Relaxed structures: NiSi3P4

In NiSi3P4, one Ni atom in 4 was replaced by Co, Ir or Au. All runs used one cell of 32 atoms, in which the atoms and the lattice relaxed.

Co substituting for Ni in NiSi3P4 (I-42m), 1 in 4, relaxed in PBEsol (VASP):
{"group": "I-4m2", "cell": {"a": 7.282, "c": 20.783}, "sites": [["Co", "2a", 0, 0, 0], ["Ni", "2b", 0, 0, 0.5], ["Ni", "2c", 0, 0.5, 0.25], ["Ni", "2d", 0, 0.5, 0.75], ["P", "8i", 0, 0.2371, 0.9416], ["P", "8i", 0, 0.2403, 0.4406], ["P", "8i", 0, 0.2592, 0.6908], ["P", "8i", 0, 0.2594, 0.1905], ["Si", "4e", 0, 0, 0.2498], ["Si", "4f", 0, 0.5, 0.0006], ["Si", "16j", 0.2495, 0.2499, 0.8752]]}

Ir substituting for Ni in NiSi3P4 (I-42m), 1 in 4, relaxed in PBEsol (VASP):
{"group": "I-4m2", "cell": {"a": 7.311, "c": 20.88}, "sites": [["Ir", "2a", 0, 0, 0], ["Ni", "2b", 0, 0, 0.5], ["Ni", "2c", 0, 0.5, 0.25], ["Ni", "2d", 0, 0.5, 0.75], ["P", "8i", 0, 0.2392, 0.4406], ["P", "8i", 0, 0.2496, 0.9379], ["P", "8i", 0, 0.2569, 0.6923], ["P", "8i", 0, 0.2603, 0.1903], ["Si", "4e", 0, 0, 0.2482], ["Si", "4f", 0, 0.5, 0.0015], ["Si", "16j", 0.2475, 0.2484, 0.3741]]}

Au substituting for Ni in NiSi3P4 (I-42m), 1 in 4, relaxed in PBEsol (VASP):
{"group": "I-4m2", "cell": {"a": 7.366, "c": 20.729}, "sites": [["Au", "2a", 0, 0, 0], ["Ni", "2b", 0, 0, 0.5], ["Ni", "2c", 0, 0.5, 0.25], ["Ni", "2d", 0, 0.5, 0.75], ["P", "8i", 0, 0.239, 0.4409], ["P", "8i", 0, 0.257, 0.6927], ["P", "8i", 0, 0.2602, 0.1909], ["P", "8i", 0, 0.261, 0.9344], ["Si", "4e", 0, 0, 0.2484], ["Si", "4f", 0, 0.5, 0.0016], ["Si", "16j", 0.2443, 0.2478, 0.3729]]}
